Computed properties of Fe2Co3Ni2 (C2/m)

The starting structure is a calculated one from the Alexandria database (agm005550752).

Method
The geometry is from r2SCAN (our DFT code, 500 eV cutoff) under symmetry constraints. Single-point runs followed with the hybrid HSE06 (our DFT code). Values from PBEsol (our DFT code) and the machine-learned potential MACE-MPA-0 follow a separate relaxation.

Computing times, on virtual CPUs of a shared AMD EPYC server
Method | k-points | One run
r2SCAN (our DFT code) | 13×13×7 | 3.1 min on 4 CPUs
r2SCAN (VASP) | 13×13×7 | not given
PBEsol (our DFT code) | 13×13×7 | 1.8 min on 2 CPUs
TM (VASP) | 13×13×7 | not given
r2SCAN (our DFT code, second run) | 13×13×7 | 2.2 min on 2 CPUs
HSE06 (our DFT code) | 12×12×7 | 4.4 min on 16 CPUs
MACE-MPA-0 | n/a | under 1 s on 1 CPU
PBEsol+DMFT (w2dynamics) | 10×10×6 | not given
One run is the wall time to compute the 7-atom cell from scratch, at fixed geometry with those k-points, plus any analysis of its bands, orbitals and charges, which differs between methods. DMFT's k-points and times are for primitive cells, which can have fewer atoms, and one run covers its bands and all the iterations of its loop.

r2SCAN tends to overstate a metal's moments. HSE06 tends to make a metal's bands too wide and its moments too large, so a GGA is often nearer to measurement. The density of states is a broadened average over interpolated bands, and can be 20% or more from the value at the Fermi level itself. Bulk Fe2Co3Ni2 was computed with parallel spins. At its relaxed geometry under PBEsol, the lower of two antiparallel starts ends about 60 meV per magnetic atom higher, and no other order was tried.

Structure
The crystal is monoclinic (C2/m). Its primitive cell in extended XYZ format, in Å:
7
Lattice="3.8937 -1.8053 -0.0231 3.8937 1.8053 -0.0231 -0.8837 0 5.4944" pbc="T T T"
Fe 1.523 0 4.661
Fe 5.381 0 0.787
Co 0 0 0
Co 0.679 0 2.337
Co 6.225 0 3.111
Ni 3.034 0 1.598
Ni 3.87 0 3.85

Properties
Property | r2SCAN | HSE06 | PBEsol | MACE-MPA-0
Formation energy (eV/atom) | −0.050 | n/a | −0.004 | −0.005
Spin moment per atom (μB) | 1.78 | 1.93 | 1.58 | n/a
Volume per atom (Å³) | 11.02 | n/a | 10.63 | 11.25
Bulk modulus (GPa) | n/a | n/a | 227 | 174
Density of states at E_F (states/eV per atom) | 0.76 | 0.31 | 0.92 | n/a
Shear modulus (GPa) | n/a | n/a | 102 | 80
Debye temperature from elasticity (K) | n/a | n/a | 508 | 452
Highest phonon at Γ (cm⁻¹) | n/a | n/a | 283 | 229

It has no band gap in r2SCAN, and the states at the Fermi level are mainly Co d, Ni d and Fe d. It has none in HSE06 either. Dynamical mean-field theory (PBEsol+DMFT in w2dynamics; U = 7.3 eV and J = 0.88 eV on Co d; U = 6.6 eV and J = 0.82 eV on Fe d; U = 8.5 eV and J = 0.93 eV on Ni d) describes the paramagnet at 600 K. Such results depend on U and J. The paramagnet is a bad metal, in which d electrons of Fe scatter too strongly to form quasiparticles, so it has no mass enhancement. It has unscreened d moments of up to 2.2 μB.

Stability
At 0 K, PBEsol finds no imaginary vibration at the zone centre.